Relaxed structures from a DFT study of Zn on Ta's site in SrBi2Ta2O9 (Cmc21)

They can include metastable forms and reference structures, such as a clean host or a free molecule. Learned potentials proposed many of the starting structures, and made any amorphous part.

A periodic cell (Bi36O162Sr18Ta35Zn, charge +3), relaxed in r2SCAN:
252
Lattice="12.5713 8.3291 0 12.5713 -8.3291 0 0 0 -16.6749" pbc="T T T"
Bi 5.076 1.505 -16.507
Bi 7.486 -1.257 -16.339
Bi 17.492 -1.103 -16.308
Bi 20.082 1.528 -16.323
Bi 17.562 4.325 -16.35
Bi 7.528 4.371 -16.344
O 2.249 0.187 -15.765
O 14.8 -2.537 -15.685
O 14.681 2.914 -15.584
O 10.501 -2.762 -15.477
O 23.016 0.055 -15.511
O 10.442 2.831 -15.517
O 10.839 -5.541 -15.415
O 10.84 0.033 -15.415
O 14.236 0.111 -15.386
O 10.837 5.584 -15.404
O 14.279 5.673 -15.361
O 14.275 -5.235 -15.219
O 6.278 -2.728 -15.112
O 6.226 0.062 -15.145
O 18.875 0.057 -15.113
O 6.29 2.801 -15.107
O 18.812 2.853 -15.126
O 18.702 -2.824 -15.01
O 16.453 -5.684 -14.388
O 12.574 -1.618 -14.14
Ta 14.66 -1.355 -14.059
O 8.608 -1.069 -14.105
O 16.514 -0.946 -14.126
Zn 1.783 0.855 -14.09
O 21.135 1.733 -14.148
O 12.56 3.936 -14.091
O 8.579 4.527 -14.112
O 16.51 4.544 -14.109
O 15.124 -5.585 -14.049
Sr 12.409 -4.104 -14.03
Ta 10.473 -1.375 -14.024
Sr 12.549 1.405 -13.992
Ta 22.987 1.368 -14.01
Ta 10.418 4.152 -14.014
Ta 14.656 4.173 -14.018
Sr 12.473 6.855 -13.963
O 12.47 -7.176 -13.936
Bi 7.471 -4.352 -13.612
Bi 7.592 1.078 -13.553
Bi 17.975 -4.309 -13.514
Bi 4.982 -1.623 -13.513
Bi 17.593 1.207 -13.499
Bi 20.174 -1.485 -13.439
O 14.656 -2.917 -12.901
O 22.907 -0.116 -12.752
O 14.688 2.65 -12.794
O 10.539 -2.838 -12.69
O 10.442 2.677 -12.744
O 10.733 -5.596 -12.607
O 2.307 -0.125 -12.618
O 10.878 -0.061 -12.641
O 14.269 -0.094 -12.614
O 10.822 5.472 -12.616
O 14.26 5.456 -12.597
O 6.277 -2.904 -12.349
O 18.862 -2.843 -12.304
O 6.255 -0.128 -12.34
O 18.9 -0.079 -12.304
O 6.411 2.624 -12.343
O 18.855 2.681 -12.323
O 16.544 -4.508 -11.836
O 12.81 -4.141 -11.495
O 8.631 0.934 -11.364
O 12.541 7.18 -11.357
O 3.971 -1.884 -11.265
O 21.167 -1.748 -11.337
O 16.524 0.994 -11.335
O 12.567 1.615 -11.316
Ta 14.707 6.91 -11.253
Sr 12.566 -6.956 -11.227
O 8.559 -4.423 -11.172
Ta 10.369 -4.202 -11.234
Ta 14.744 -4.038 -11.249
Sr 12.551 -1.4 -11.236
Ta 10.462 1.364 -11.228
Ta 14.662 1.369 -11.246
Sr 12.549 4.14 -11.216
Ta 10.483 6.925 -11.22
Bi 7.538 -1.283 -10.765
Bi 17.592 4.313 -10.754
Bi 17.573 -1.179 -10.664
Bi 5.097 1.489 -10.691
Bi 20.101 1.553 -10.73
Bi 7.637 4.337 -10.585
O 14.545 -5.575 -10.075
O 10.656 -2.74 -9.964
O 14.831 -2.67 -10.034
O 23.071 0.089 -9.972
O 10.417 2.841 -9.967
O 14.672 2.847 -9.985
O 10.911 -5.488 -9.869
O 2.093 -0.02 -9.897
O 10.897 0.03 -9.853
O 14.277 0.041 -9.85
O 10.847 5.601 -9.839
O 14.205 5.561 -9.834
O 6.295 0.049 -9.565
O 6.303 -2.722 -9.546
O 18.849 -2.677 -9.52
O 18.884 0.114 -9.532
O 18.841 2.842 -9.514
O 6.321 2.862 -9.544
O 12.631 -7.096 -8.593
O 12.656 -1.659 -8.55
O 8.657 -1.105 -8.6
O 16.539 -0.969 -8.576
O 4.022 1.675 -8.553
O 21.226 1.77 -8.556
Ta 10.494 -6.915 -8.462
Ta 10.501 -1.396 -8.466
Ta 2.155 1.365 -8.475
O 12.527 3.893 -8.52
Ta 14.673 4.202 -8.482
O 8.62 4.537 -8.548
O 16.518 4.533 -8.546
Sr 12.598 -4.187 -8.422
Ta 14.673 -1.329 -8.402
Sr 12.58 1.397 -8.443
Ta 10.508 4.164 -8.43
Sr 12.595 6.98 -8.445
Bi 7.538 -4.326 -7.993
Bi 5.025 -1.572 -7.972
Bi 17.613 1.26 -7.955
Bi 17.626 -4.341 -7.901
Bi 20.117 -1.53 -7.933
Bi 7.576 1.197 -7.919
O 14.751 -2.889 -7.253
O 10.519 -2.86 -7.176
O 2.117 -0.074 -7.191
O 23.097 -0.064 -7.199
O 10.425 2.681 -7.183
O 14.663 2.667 -7.226
O 10.901 -5.603 -7.071
O 14.341 -5.591 -7.125
O 10.906 -0.072 -7.09
O 10.867 5.499 -7.061
O 14.268 5.483 -7.062
O 14.292 -0.071 -7.031
O 6.301 -2.873 -6.772
O 18.851 -2.861 -6.752
O 6.287 -0.121 -6.778
O 18.88 -0.068 -6.764
O 6.345 2.667 -6.756
O 18.852 2.708 -6.753
O 8.641 -4.544 -5.765
O 16.562 -4.548 -5.771
O 12.62 -3.941 -5.762
O 3.955 -1.784 -5.79
O 21.207 -1.732 -5.785
O 8.64 0.959 -5.812
O 16.521 1.029 -5.753
O 12.562 1.634 -5.755
Sr 12.62 -6.942 -5.656
Ta 10.483 -4.192 -5.677
Ta 14.699 -4.172 -5.683
Ta 2.108 -1.396 -5.666
Ta 10.49 1.365 -5.676
Ta 14.684 1.442 -5.684
Ta 10.492 6.94 -5.677
O 12.586 7.178 -5.75
Sr 12.563 -1.412 -5.647
Sr 12.58 4.171 -5.644
Bi 7.54 -1.259 -5.206
Bi 17.606 -1.205 -5.189
Bi 5.048 1.546 -5.173
Bi 20.131 1.569 -5.197
Bi 17.596 4.328 -5.218
Bi 7.573 4.354 -5.168
O 14.72 -2.635 -4.491
O 2.141 0.125 -4.462
O 10.48 -2.724 -4.386
O 23.049 0.081 -4.4
O 10.433 2.834 -4.402
O 14.697 2.908 -4.445
O 10.903 -5.509 -4.294
O 14.325 -5.473 -4.274
O 10.866 0.032 -4.288
O 14.253 0.103 -4.283
O 10.87 5.605 -4.295
O 14.283 5.637 -4.261
O 6.297 -2.718 -4.002
O 18.854 -2.671 -3.986
O 6.299 0.073 -4.012
O 18.882 0.103 -3.99
O 18.834 2.85 -3.99
O 6.339 2.858 -3.994
O 12.592 -7.168 -2.962
O 12.588 -1.635 -2.99
Ta 14.672 -1.308 -2.969
O 8.628 -1.04 -2.958
O 16.528 -0.979 -3.023
O 3.982 1.758 -2.965
O 21.214 1.792 -3.008
O 12.566 3.912 -2.992
O 8.626 4.56 -2.998
O 16.518 4.57 -2.964
Ta 10.484 -6.93 -2.902
Sr 12.585 -4.173 -2.888
Ta 10.482 -1.388 -2.898
Ta 2.125 1.385 -2.884
Sr 12.555 1.405 -2.871
Ta 10.474 4.179 -2.903
Ta 14.664 4.19 -2.878
Sr 12.571 6.958 -2.866
Bi 17.629 -4.324 -2.456
Bi 7.575 1.175 -2.461
Bi 17.616 1.241 -2.462
Bi 7.521 -4.33 -2.442
Bi 4.974 -1.61 -2.437
Bi 20.098 -1.539 -2.404
O 14.709 -2.897 -1.76
O 2.131 -0.181 -1.753
O 14.708 2.649 -1.682
O 10.552 -2.846 -1.58
O 23.01 -0.075 -1.62
O 10.449 2.707 -1.62
O 10.893 -5.598 -1.504
O 14.284 -0.092 -1.494
O 10.879 -0.048 -1.52
O 14.224 5.448 -1.484
O 10.871 5.503 -1.51
O 14.316 -5.665 -1.443
O 18.848 -2.866 -1.211
O 6.293 -2.848 -1.218
O 6.235 -0.057 -1.227
O 18.849 -0.064 -1.22
O 6.337 2.683 -1.236
O 18.827 2.708 -1.226
O 16.542 -4.554 -0.299
O 3.947 -1.838 -0.281
O 8.61 -4.511 -0.209
Ta 14.738 -4.046 -0.241
O 21.175 -1.807 -0.178
O 8.61 0.988 -0.24
O 12.574 1.627 -0.204
O 12.565 7.195 -0.17
Sr 12.594 -6.934 -0.057
Ta 10.441 -4.211 -0.126
O 12.675 -3.999 -0.111
Ta 2.102 -1.391 -0.125
Sr 12.549 -1.397 -0.112
O 16.506 0.953 -0.149
Ta 10.445 1.368 -0.134
Ta 14.646 1.391 -0.125
Sr 12.548 4.155 -0.073
Ta 10.464 6.921 -0.123

A periodic cell (Bi16O72Sr8Ta15Zn, charge +3), relaxed in r2SCAN:
112
Lattice="0 0 -11.1166 0 11.1055 -5.5583 12.5713 -2.7764 0" pbc="T T T"
O 10.149 8.467 -15.568
O 1.71 8.458 -15.429
O 6.255 8.337 -15.06
O 12.563 3.96 -14.225
Ta 10.551 4.235 -14.056
O 8.647 4.62 -14.104
Ta 2.068 6.941 -14.079
O 3.967 7.288 -14.082
Sr 0.065 9.797 -14.018
Bi 4.852 9.356 -13.456
Bi 5.071 3.931 -13.377
Bi 7.572 6.688 -13.438
O 10.57 2.762 -12.836
O 2.023 5.508 -12.795
O 10.228 8.309 -12.774
O 10.885 5.577 -12.687
O 1.666 8.3 -12.678
O 6.289 5.396 -12.258
O 6.276 8.198 -12.252
O 6.301 2.554 -12.232
O 8.606 1.145 -11.718
O 3.981 3.767 -11.414
Ta 10.524 1.454 -11.307
O 12.516 1.685 -11.285
O 8.604 6.433 -11.293
Sr 0.018 6.987 -11.278
Ta 10.472 7 -11.258
O 12.502 7.297 -11.347
O 3.922 9.19 -11.297
Ta 2.092 9.786 -11.341
Sr 0.064 1.48 -11.204
Ta 2.11 4.163 -11.235
Bi 7.425 -1.37 -10.676
Bi 7.708 4.288 -10.68
Bi 4.9 7.006 -10.689
Bi 4.884 1.508 -10.59
O 2.433 0.161 -10.057
O 10.304 2.937 -10.065
O 2.175 5.691 -10.033
O 10.272 8.464 -9.982
O 10.709 0.112 -9.933
O 1.679 2.902 -9.932
O 10.895 5.672 -9.9
O 1.632 8.429 -9.886
O 6.038 5.233 -9.467
O 6.308 8.203 -9.533
O 6.122 0.009 -9.415
O 6.716 2.574 -9.286
O 12.538 3.93 -8.682
O 12.349 -1.637 -8.639
O 4.12 2.342 -8.637
O 8.647 4.66 -8.601
O 3.929 7.288 -8.554
Ta 10.488 -1.336 -8.483
O 8.504 -0.697 -8.518
Zn 2.159 1.503 -8.477
Sr 0.026 4.168 -8.513
Ta 10.536 4.251 -8.503
Ta 2.011 7.049 -8.519
Sr 0.026 9.827 -8.491
Bi 7.356 0.972 -7.868
Bi 5.344 3.849 -7.886
Bi 7.642 6.703 -7.871
Bi 4.91 9.31 -7.883
O 10.549 2.771 -7.263
O 2.175 -0.077 -7.194
O 1.919 5.587 -7.21
O 10.396 8.315 -7.24
O 10.894 0.004 -7.128
O 1.608 2.846 -7.082
O 10.927 5.58 -7.132
O 1.645 8.363 -7.14
O 6.33 5.352 -6.776
O 6.321 8.138 -6.69
O 6.126 -0.187 -6.605
O 6.402 2.528 -6.639
O 8.608 1.097 -6.157
O 4.029 3.983 -6.148
Ta 10.519 1.455 -5.759
Ta 2.127 4.165 -5.85
O 8.638 6.437 -5.849
O 3.935 9.225 -5.842
Sr 0.07 1.467 -5.744
O 12.513 1.676 -5.663
Sr 0.046 6.988 -5.718
Ta 10.511 7.017 -5.695
O 12.529 7.319 -5.665
Ta 2.135 9.808 -5.652
Bi 7.448 -1.489 -5.192
Bi 5.012 6.952 -5.11
Bi 5.106 1.393 -5.02
Bi 7.781 4.314 -5.033
O 10.284 2.939 -4.499
O 2.163 5.685 -4.47
O 2.124 0.106 -4.418
O 10.723 0.114 -4.371
O 1.866 2.89 -4.348
O 10.866 5.67 -4.343
O 6.311 5.521 -3.983
O 6.217 -0.099 -3.896
O 6.643 2.508 -3.787
O 12.502 -1.523 -3.11
Sr 0.054 4.191 -2.974
Ta 10.5 -1.283 -2.933
O 8.573 -0.718 -2.897
Ta 2.139 1.448 -2.942
O 4.009 1.701 -2.934
Bi 7.319 0.991 -2.282
O 2.018 -0.017 -1.663
O 10.935 0.005 -1.564
O 1.682 2.78 -1.582
O 6.119 -0.21 -1.079

A periodic cell (Bi16O72Sr8Ta15Zn, atomic moments summing to 0.9 μB), relaxed in r2SCAN:
112
Lattice="0 0 -11.1166 0 11.1055 -5.5583 12.5713 -2.7764 0" pbc="T T T"
O 10.34 8.476 -15.581
O 1.751 8.384 -15.422
O 6.368 8.46 -15.081
O 12.553 3.958 -14.117
O 8.647 4.589 -14.115
Ta 10.529 4.2 -14.009
Ta 2.137 6.94 -14.015
O 3.986 7.345 -14.046
Sr 0.101 9.751 -14.009
Bi 7.583 6.794 -13.571
Bi 5.015 9.507 -13.491
Bi 5.05 3.967 -13.437
O 10.466 2.666 -12.817
O 10.281 8.203 -12.784
O 2.065 5.506 -12.743
O 1.702 2.734 -12.631
O 10.893 5.493 -12.607
O 1.679 8.283 -12.623
O 6.238 2.543 -12.266
O 6.368 5.447 -12.334
O 6.324 8.223 -12.333
O 8.669 0.963 -11.413
O 3.983 3.855 -11.437
O 12.567 1.639 -11.296
O 12.535 7.236 -11.33
O 4.003 9.273 -11.335
Ta 2.168 9.75 -11.309
Bi 4.912 1.069 -11.237
Ta 10.522 1.397 -11.227
Ta 2.143 4.126 -11.198
O 8.656 6.419 -11.226
Sr 0.06 6.931 -11.215
Ta 10.565 6.961 -11.227
Sr 0.087 1.415 -11.136
Bi 5.073 7.055 -10.77
Bi 7.66 -1.159 -10.717
Bi 7.707 4.542 -10.742
O 2.126 0.061 -9.987
O 10.432 2.929 -10.042
O 2.146 5.654 -9.97
O 10.424 8.458 -10.022
O 1.776 2.869 -9.851
O 10.861 0.101 -9.823
O 6.274 0.19 -9.761
O 10.944 5.639 -9.83
O 1.684 8.392 -9.849
O 6.356 8.38 -9.587
O 6.289 5.565 -9.508
O 4.955 2.403 -9.287
O 8.585 -0.843 -8.582
O 8.672 4.607 -8.569
O 3.996 7.324 -8.574
O 12.42 -1.66 -8.509
Zn 1.995 1.396 -8.466
Ta 10.534 4.193 -8.455
O 0.019 6.662 -8.526
Ta 2.107 7.006 -8.483
Ta 10.499 -1.38 -8.432
O 4.208 1.736 -8.393
Sr 0.085 4.133 -8.437
Sr 0.06 9.755 -8.425
Bi 5.041 9.439 -8.07
Bi 7.626 1.181 -7.9
Bi 7.645 6.8 -7.92
Bi 4.947 4.259 -7.682
O 10.446 2.655 -7.269
O 10.458 8.222 -7.262
O 2.171 5.532 -7.165
O 2.149 -0.108 -7.143
O 10.914 5.481 -7.052
O 1.718 8.303 -7.087
O 10.865 -0.077 -7.031
O 1.753 2.808 -7.021
O 6.286 -0.062 -6.802
O 6.313 2.804 -6.787
O 6.324 8.244 -6.8
O 6.309 5.581 -6.681
O 8.629 1.023 -5.876
O 12.556 1.681 -5.758
O 8.657 6.553 -5.831
O 4.019 9.484 -5.831
Sr 0.101 1.418 -5.709
Ta 10.522 1.415 -5.687
O 4.015 3.941 -5.662
Ta 2.105 4.144 -5.716
Ta 10.519 6.971 -5.675
O 12.558 7.22 -5.738
Sr 0.062 6.974 -5.649
Ta 2.142 9.759 -5.642
Bi 7.6 -1.222 -5.184
Bi 5.111 1.604 -5.19
Bi 5.108 7.166 -5.168
Bi 7.635 4.355 -5.116
O 10.409 2.925 -4.475
O 2.136 0.064 -4.385
O 2.067 5.659 -4.383
O 10.877 0.116 -4.283
O 1.727 2.857 -4.274
O 10.878 5.665 -4.277
O 6.324 0.099 -4.053
O 6.389 2.863 -3.971
O 6.348 5.719 -3.994
O 8.656 -0.953 -3.037
O 0 1.163 -3.036
Ta 10.529 -1.35 -2.898
Ta 2.117 1.415 -2.913
O 3.982 1.759 -2.944
Sr 0.053 4.2 -2.857
Bi 7.632 1.213 -2.439
O 2.08 -0.045 -1.634
O 10.927 -0.078 -1.496
O 6.323 -0.141 -1.342

A periodic cell (Bi16O72Sr8Ta15Zn, charge +3), relaxed in HSE06:
112
Lattice="0 0 -11.1166 0 11.1055 -5.5583 12.5713 -2.7764 0" pbc="T T T"
O 10.387 8.398 -15.523
O 1.628 8.424 -15.424
O 6.19 8.425 -15.031
O 8.613 4.523 -14.077
O 0.015 6.722 -14.094
O 3.886 7.633 -14.132
Ta 10.464 4.183 -14.01
Ta 2.049 6.96 -14.041
Sr 12.529 6.952 -14.039
Bi 7.407 6.768 -13.465
Bi 5.003 9.535 -13.532
Bi 4.974 3.896 -13.401
O 1.706 2.802 -12.698
O 10.443 2.755 -12.731
O 2.158 5.566 -12.74
O 10.392 8.281 -12.715
O 10.865 5.561 -12.643
O 1.668 8.309 -12.61
O 6.121 8.189 -12.341
O 6.274 2.66 -12.237
O 6.226 5.484 -12.209
O 3.844 9.698 -11.733
O 0.219 10.177 -11.531
O 12.539 1.677 -11.403
O 3.917 3.749 -11.356
Sr 12.537 -1.34 -11.258
O 8.607 1.015 -11.314
Ta 2.044 4.148 -11.271
Sr 12.53 4.13 -11.261
Ta 10.387 6.942 -11.251
Ta 10.472 1.387 -11.228
O 8.593 6.625 -11.183
Ta 2.019 9.628 -11.179
Bi 7.484 -1.223 -10.602
Bi 4.907 1.694 -10.562
Bi 7.551 4.286 -10.638
Bi 4.991 6.912 -10.649
O 1.562 2.884 -9.99
O 10.452 2.858 -9.964
O 2.096 5.65 -9.974
O 10.615 8.375 -9.959
O 10.875 0.069 -9.88
O 10.965 5.643 -9.913
O 1.718 8.415 -9.838
O 2.669 -0.027 -9.735
O 6.238 8.283 -9.569
O 6.052 -0.066 -9.418
O 6.418 2.816 -9.444
O 6.041 5.394 -9.449
O 3.999 2.494 -8.659
O 8.636 -0.975 -8.568
O 12.557 3.955 -8.614
O 8.681 4.609 -8.629
O 12.494 -1.688 -8.542
O 3.083 -0.496 -8.468
Zn 2.061 1.745 -8.532
Ta 10.527 4.208 -8.468
Ta 2.054 6.88 -8.463
O 3.883 7.263 -8.496
Ta 10.558 -1.391 -8.449
Sr 12.56 1.387 -8.444
Sr 12.51 7.019 -8.436
Bi 7.632 1.011 -7.854
Bi 5.293 3.826 -7.822
Bi 7.559 6.741 -7.84
Bi 5.016 9.439 -7.832
O 10.53 2.764 -7.163
O 10.573 8.281 -7.182
O 10.885 0.004 -7.091
O 1.922 5.557 -7.141
O 10.927 5.551 -7.098
O 1.618 8.337 -7.114
O 1.621 2.76 -6.963
O 6.226 -0.216 -6.789
O 6.295 5.319 -6.805
O 6.255 8.107 -6.703
O 6.364 2.545 -6.646
O 3.966 4 -6.146
O 8.638 6.615 -5.882
O 8.65 0.994 -5.826
O 3.902 9.15 -5.83
Ta 2.048 9.614 -5.75
Ta 10.472 1.39 -5.679
Ta 2.084 4.117 -5.731
Sr 12.539 4.127 -5.66
Ta 10.471 6.958 -5.676
Sr 12.561 -1.306 -5.638
O 0.019 4.412 -5.617
O 0.053 10.055 -5.649
Bi 7.471 -1.38 -5.082
Bi 4.914 7.094 -5.109
Bi 5.064 1.418 -5.035
Bi 7.543 4.235 -4.952
O 2.182 0.09 -4.409
O 10.431 2.864 -4.388
O 2.223 5.699 -4.399
O 10.831 0.051 -4.301
O 1.881 2.884 -4.263
O 10.841 5.606 -4.323
O 6.266 0.003 -3.996
O 6.276 2.827 -3.918
O 6.282 5.661 -3.947
O 8.62 -1.194 -3.045
O 0.07 1.212 -2.99
Ta 10.469 -1.367 -2.916
Ta 2.113 1.411 -2.89
Sr 12.563 1.389 -2.915
O 3.988 1.739 -2.918
Bi 7.494 1.164 -2.209
O 10.818 -0.026 -1.553
O 2.134 0.043 -1.453
O 6.258 -0.189 -1.158

A periodic cell (Bi16O72Sr8Ta15Zn, charge +2, net moment 1 μB), relaxed in HSE06:
112
Lattice="0 0 -11.1166 0 11.1055 -5.5583 12.5713 -2.7764 0" pbc="T T T"
O 10.347 8.381 -15.532
O 6.281 8.485 -15.113
O 8.669 4.617 -14.16
O 3.954 7.27 -14.162
O 12.546 3.971 -14.094
Ta 2.09 6.927 -14.084
Sr 12.564 6.913 -14.082
Ta 10.52 4.179 -14.032
Bi 7.572 6.811 -13.487
Bi 4.981 9.451 -13.489
Bi 5.054 4.163 -13.406
O 10.48 2.738 -12.755
O 1.742 8.413 -12.753
O 10.874 5.54 -12.657
O 2.036 5.613 -12.675
O 10.297 8.275 -12.713
O 6.369 5.455 -12.35
O 6.246 2.657 -12.338
O 6.253 8.189 -12.333
O 0.101 10.061 -11.524
O 8.642 1.049 -11.439
O 3.997 3.947 -11.406
O 0.001 4.361 -11.363
Sr 0.032 1.44 -11.256
Ta 10.513 1.372 -11.254
Sr 0.01 6.864 -11.299
O 3.897 9.252 -11.334
Ta 2.132 4.173 -11.231
O 8.671 6.506 -11.204
Ta 10.484 6.915 -11.246
Ta 2.031 9.576 -11.146
Bi 5.121 1.544 -10.886
Bi 7.565 -1.201 -10.678
Bi 4.951 7.179 -10.672
Bi 7.572 4.396 -10.628
O 1.777 2.828 -9.976
O 10.522 2.839 -9.982
O 10.584 8.381 -9.955
O 10.852 0.034 -9.904
O 2.093 5.593 -9.901
O 11.022 5.598 -9.901
O 1.605 8.29 -9.898
O 2.151 -0.085 -9.81
O 6.307 0.199 -9.663
O 6.222 8.498 -9.584
O 6.178 2.905 -9.499
O 6.234 5.634 -9.488
O 8.592 -0.913 -8.664
Zn 1.772 1.455 -8.611
O 8.701 4.586 -8.641
O 3.9 7.388 -8.601
O 12.4 -1.707 -8.512
Ta 10.469 -1.404 -8.458
Sr 0.007 4.124 -8.496
Ta 10.536 4.184 -8.477
O 0.035 6.632 -8.469
Ta 2.063 6.914 -8.376
Sr 12.565 6.988 -8.409
Bi 7.552 1.134 -7.975
Bi 5.108 4.121 -7.999
Bi 7.552 6.81 -7.917
Bi 4.929 9.493 -7.898
O 10.458 2.733 -7.191
O 10.445 8.275 -7.211
O 10.823 -0.025 -7.113
O 1.662 2.811 -7.12
O 2.243 5.534 -7.075
O 10.904 5.523 -7.121
O 1.673 8.331 -7.131
O 6.348 -0.245 -6.935
O 2.633 0.295 -6.936
O 3.771 0.899 -6.847
O 6.07 2.487 -6.78
O 6.347 5.371 -6.823
O 6.246 8.199 -6.806
O 8.64 6.542 -5.852
O 8.624 1.015 -5.82
O 12.569 1.641 -5.768
O 12.559 7.244 -5.752
O 3.939 9.299 -5.806
Sr 12.512 -1.371 -5.718
Ta 10.448 1.388 -5.708
Ta 2.016 4.038 -5.734
Sr 12.57 4.147 -5.687
Ta 10.501 6.961 -5.707
O 3.921 3.581 -5.59
Ta 2.1 9.76 -5.619
Bi 7.429 -1.188 -5.252
Bi 7.706 4.465 -5.076
Bi 5.027 7.152 -5.133
Bi 5.084 1.874 -5.036
O 1.593 2.741 -4.351
O 10.448 2.841 -4.405
O 10.872 5.598 -4.359
O 1.675 8.298 -4.386
O 2.003 -0.067 -4.317
O 10.873 0.035 -4.332
O 2.052 5.535 -4.332
O 6.166 0.258 -4.224
O 6.397 5.779 -4.011
O 6.362 3.032 -3.934
O 3.92 1.701 -3.32
O 8.606 -0.98 -2.996
Ta 10.425 -1.347 -2.928
O 0.039 1.168 -2.889
Ta 2.007 1.385 -2.924
Sr 0.021 4.188 -2.916
Bi 7.575 1.215 -2.329
O 10.871 -0.036 -1.565
O 1.835 2.8 -1.616
O 2.166 0.017 -1.542
O 6.206 -0.02 -1.253

A periodic cell (Bi16O72Sr8Ta15Zn, charge +1), relaxed in HSE06:
112
Lattice="0 0 -11.1166 0 11.1055 -5.5583 12.5713 -2.7764 0" pbc="T T T"
O 10.362 8.389 -15.547
O 6.278 8.492 -15.101
O 8.657 4.577 -14.171
O 3.94 7.279 -14.161
O 12.544 3.966 -14.096
Ta 2.086 6.925 -14.069
Sr 12.564 6.919 -14.087
Ta 10.513 4.179 -14.038
Bi 5.043 4.143 -13.459
Bi 7.533 6.833 -13.497
Bi 4.951 9.55 -13.4
O 10.5 2.727 -12.765
O 1.723 8.411 -12.752
O 10.869 5.53 -12.658
O 2.039 5.623 -12.651
O 10.309 8.262 -12.737
O 6.235 2.65 -12.389
O 6.345 5.454 -12.368
O 6.242 8.201 -12.326
O 0.084 10.06 -11.512
O 8.645 1.053 -11.443
O 3.992 3.92 -11.435
Ta 10.498 1.369 -11.264
O 0.014 4.353 -11.339
Sr 0.02 6.865 -11.296
Ta 10.481 6.922 -11.256
O 3.904 9.226 -11.329
Sr 0.054 1.438 -11.23
Ta 2.134 4.15 -11.216
O 8.663 6.521 -11.226
Ta 2.033 9.616 -11.185
Bi 5.114 1.565 -10.896
Bi 7.553 -1.188 -10.661
Bi 7.578 4.411 -10.655
Bi 4.961 7.176 -10.683
O 1.817 2.79 -9.962
O 10.519 2.846 -9.998
O 10.57 8.389 -9.973
O 10.852 0.038 -9.901
O 2.104 5.564 -9.873
O 11.011 5.604 -9.906
O 1.626 8.286 -9.92
O 2.153 -0.109 -9.776
O 6.306 0.215 -9.648
O 6.186 2.929 -9.551
O 6.235 8.488 -9.577
O 6.255 5.645 -9.501
O 8.602 -0.921 -8.656
O 8.7 4.581 -8.658
O 3.907 7.381 -8.601
O 12.416 -1.697 -8.509
Ta 10.479 -1.399 -8.466
Zn 1.832 1.414 -8.521
Sr 0.024 4.124 -8.508
Ta 10.535 4.181 -8.486
O 0.03 6.64 -8.485
Ta 2.065 6.937 -8.394
Sr 0.003 9.759 -8.423
Bi 7.572 1.151 -7.956
Bi 5.106 4.113 -8.003
Bi 7.55 6.811 -7.909
Bi 4.941 9.487 -7.911
O 10.45 2.725 -7.21
O 10.441 8.261 -7.227
O 10.831 -0.034 -7.114
O 1.684 2.866 -7.14
O 10.904 5.516 -7.121
O 1.676 8.354 -7.146
O 2.22 5.585 -7.045
O 6.386 -0.223 -6.896
O 2.528 0.274 -6.809
O 3.847 0.727 -6.787
O 6.084 2.503 -6.832
O 6.343 5.372 -6.831
O 6.25 8.206 -6.807
O 8.641 1.016 -5.82
O 12.557 1.647 -5.775
O 8.641 6.537 -5.844
O 3.938 9.306 -5.808
Sr 12.561 -1.364 -5.747
Ta 10.477 1.39 -5.71
Ta 2.048 4.058 -5.735
Sr 0.01 6.925 -5.693
Ta 10.495 6.955 -5.712
O 12.56 7.242 -5.749
O 3.927 3.628 -5.602
Ta 2.099 9.764 -5.61
Bi 7.479 -1.184 -5.21
Bi 4.993 1.78 -5.14
Bi 7.653 4.426 -5.08
Bi 5.007 7.194 -5.107
O 1.601 2.737 -4.364
O 10.455 2.848 -4.419
O 10.87 5.602 -4.354
O 1.675 8.288 -4.391
O 10.886 0.04 -4.332
O 2.042 5.523 -4.307
O 1.99 -0.12 -4.233
O 6.188 0.232 -4.191
O 6.3 2.974 -4.007
O 6.363 5.753 -4.006
O 3.901 1.699 -3.326
O 8.624 -0.979 -3.019
Ta 10.454 -1.351 -2.931
O 0.024 1.166 -2.903
Ta 2.014 1.383 -2.925
Sr 0.03 4.188 -2.913
Bi 7.538 1.209 -2.395
O 10.879 -0.045 -1.557
O 1.812 2.808 -1.619
O 2.158 0.059 -1.491
O 6.207 -0.026 -1.263
